Relaxed structures: Al2Cu

In Al2Cu, every Cu atom was replaced by Mn, Ag or Pt. Each began in the structure of Al2Cu, and the atoms and the lattice relaxed within its symmetry.

Al2Cu (Fm-3m), relaxed in vdW-DF-cx (VASP):
{"group": "Fm-3m", "cell": {"a": 5.749}, "sites": [["Al", "8c", 0.25, 0.25, 0.25], ["Cu", "4b", 0, 0, 0.5]]}

Al2Cu (Fm-3m), relaxed in rev-vdW-DF2 (CP2K):
{"group": "Fm-3m", "cell": {"a": 5.785}, "sites": [["Al", "8c", 0.25, 0.25, 0.25], ["Cu", "4b", 0, 0, 0.5]]}

Al2Mn (Fm-3m), spin-polarized, relaxed in PBEsol (GPAW):
{"group": "Fm-3m", "cell": {"a": 5.853}, "sites": [["Al", "8c", 0.25, 0.25, 0.25], ["Mn", "4b", 0, 0, 0.5]]}

Al2Mn (Fm-3m), spin-polarized, relaxed in vdW-DF-cx (VASP):
{"group": "Fm-3m", "cell": {"a": 5.858}, "sites": [["Al", "8c", 0.25, 0.25, 0.25], ["Mn", "4b", 0, 0, 0.5]]}

Al2Mn (Fm-3m), spin-polarized, relaxed in r2SCAN (VASP):
{"group": "Fm-3m", "cell": {"a": 5.955}, "sites": [["Al", "8c", 0.25, 0.25, 0.25], ["Mn", "4b", 0, 0, 0.5]]}

Al2Pt (Fm-3m), relaxed in vdW-DF-cx (VASP):
{"group": "Fm-3m", "cell": {"a": 5.909}, "sites": [["Al", "8c", 0.25, 0.25, 0.25], ["Pt", "4b", 0, 0, 0.5]]}

Al2Pt (Fm-3m), held on the lattice of Al2Cu, relaxed in PBEsol (GPAW):
{"group": "Fm-3m", "cell": {"a": 5.739}, "sites": [["Al", "8c", 0.25, 0.25, 0.25], ["Pt", "4b", 0, 0, 0.5]]}

Al2Pt (Fm-3m), held on the lattice of Al2Cu, relaxed in vdW-DF-cx (VASP):
{"group": "Fm-3m", "cell": {"a": 5.748}, "sites": [["Al", "8c", 0.25, 0.25, 0.25], ["Pt", "4b", 0, 0, 0.5]]}

Al2Pt (Fm-3m), held on the lattice of Al2Cu, relaxed in r2SCAN (VASP):
{"group": "Fm-3m", "cell": {"a": 5.733}, "sites": [["Al", "8c", 0.25, 0.25, 0.25], ["Pt", "4b", 0, 0, 0.5]]}
